Computed properties of NbOClBr2 (C2)

The starting structure is a calculated one from the Open Quantum Materials Database.

Method
Our DFT code relaxed the cell in r2SCAN+D3(BJ), with our DFT code's soft PAW datasets, plane waves to 500 eV, Gaussian smearing of 0.02 eV. A copy was also relaxed with the hybrid HSE06+D3(BJ) (our DFT code) and rVV10 (our DFT code).

Computing times, on virtual CPUs of a shared AMD EPYC server
Method | k-points | One run
r2SCAN+D3(BJ) (our DFT code) | 6×6×6 | 3.1 min on 1 CPU
rVV10 (our DFT code) | 6×6×6 | 96 s on 1 CPU
r2SCAN+D3(BJ)-ATM (our DFT code) | 6×6×6 | 1.8 min on 1 CPU
TASK (GPAW) | 6×6×6 | not given
B1WC (VASP) | 4×4×4 | not given
HSE06+D3(BJ) (our DFT code) | 4×4×4 | 1.7 min on 2 CPUs
One run is the wall time to compute the 10-atom cell from scratch, at fixed geometry with those k-points, plus any analysis of its bands, orbitals and charges, which differs between methods. Semilocal runs correct the energies, forces and stresses of HSE06+D3(BJ) (our DFT code) for a coarse k-mesh, and a single run's time leaves them out.

The formation energy's elemental references include the Br2 molecule. HSE06+D3(BJ) (our DFT code): In tests on layered crystals, this functional made a layer's own lattice about 1% too small, and put the layers about 3% too close. The HSE06+D3(BJ) k-mesh is coarse, which can put its gap about 0.05 eV off.

Properties
Property | r2SCAN+D3(BJ) | HSE06+D3(BJ) | rVV10
Band gap (eV) | 2.34 | 3.20 | 1.86
Formation energy (eV/atom) | −1.800 | −1.664 | −1.760
Volume per atom (Å³) | 25.27 | 24.51 | 25.11
Bulk modulus (GPa) | n/a | 19 | 21
Harmonic-mean electron mass (m_e) | 3.808 | 3.871 | 3.990

In r2SCAN+D3(BJ) the gap is nearly direct; the valence edge is mainly Br p; the conduction edge is mainly Nb d.

Stability
At 0 K, r2SCAN+D3(BJ) finds no imaginary vibration at the zone centre.

Structure
data_NbOClBr2
_symmetry_space_group_name_H-M 'C2'
_symmetry_Int_Tables_number 5
_cell_length_a 13.009
_cell_length_b 3.898
_cell_length_c 11.25
_cell_angle_alpha 90
_cell_angle_beta 117.61
_cell_angle_gamma 90
loop_
_atom_site_label
_atom_site_fract_x
_atom_site_fract_y
_atom_site_fract_z
O1 0.1123 0.5471 0.1837
Cl1 0.3193 0.0555 0.2847
Br1 0.3912 0.5631 0.0477
Br2 0.0982 0.0545 0.4005
Nb1 0.1225 0.0016 0.1992

Nb has 3 Br at 2.44 to 2.71, 1 Cl at 2.29 and 2 O at 1.78 to 2.13 Å.